Relaxed structures: NbSiC2

The Si and Nb atoms of NbSiC2 were arranged in different patterns on the sites that they share. All patterns used one cell of 16 atoms with 8 of these sites, and the atoms and the lattice relaxed.

NbSiC2 (P3m1), P3m1 order with 25% unlike pairs, relaxed in PBEsol (Quantum ESPRESSO):
{"group": "P3m1", "cell": {"a": 3.192, "c": 21.929}, "sites": [["C", "1a", 0, 0, 0.0071], ["C", "1a", 0, 0, 0.2563], ["C", "1a", 0, 0, 0.4836], ["C", "1a", 0, 0, 0.7357], ["C", "1b", "1/3", "2/3", 0.3704], ["C", "1b", "1/3", "2/3", 0.8716], ["C", "1c", "2/3", "1/3", 0.1431], ["C", "1c", "2/3", "1/3", 0.6229], ["Nb", "1a", 0, 0, 0.9112], ["Nb", "1b", "1/3", "2/3", 0.7789], ["Nb", "1c", "2/3", "1/3", 0.0445], ["Nb", "1c", "2/3", "1/3", 0.5252], ["Si", "1a", 0, 0, 0.1687], ["Si", "1a", 0, 0, 0.397], ["Si", "1a", 0, 0, 0.6487], ["Si", "1b", "1/3", "2/3", 0.2831]]}
